Relaxed structures: NbSi2

One point defect at a time was put into NbSi2: Si vacancy; Nb vacancy. The perfect cell has 27 atoms. Its lattice was held, and the atoms relaxed.

NbSi2 (I4/mmm), relaxed in LDA (VASP):
{"group": "I4/mmm", "cell": {"a": 3.244, "c": 8.163}, "sites": [["Nb", "2a", 0, 0, 0], ["Si", "4e", 0, 0, 0.3317]]}

A neutral Si vacancy in NbSi2 (I4/mmm), 27-atom cell, relaxed in LDA (VASP):
{"group": "I4mm", "cell": {"a": 9.732, "c": 8.163}, "sites": [["Nb", "2a", 0, 0, 0.6734], ["Nb", "8c", 0.1605, 0.1605, 0.1635], ["Nb", "8d", 0, 0.3332, 0.666], ["Si", "2a", 0, 0, 0.3471], ["Si", "8c", 0.1662, 0.1662, 0.5013], ["Si", "8c", 0.1749, 0.1749, 0.8307], ["Si", "8d", 0, 0.3306, 0.9971], ["Si", "8d", 0, 0.3342, 0.3366]]}

A neutral Nb vacancy in NbSi2 (I4/mmm), 27-atom cell, relaxed in LDA (VASP):
{"group": "I4/mmm", "cell": {"a": 9.732, "c": 8.163}, "sites": [["Nb", "8h", 0.167, 0.167, 0.5], ["Nb", "8i", 0, 0.3301, 0], ["Si", "4e", 0, 0, 0.3415], ["Si", "16m", 0.1672, 0.1672, 0.1729], ["Si", "16n", 0, 0.335, 0.3335]]}
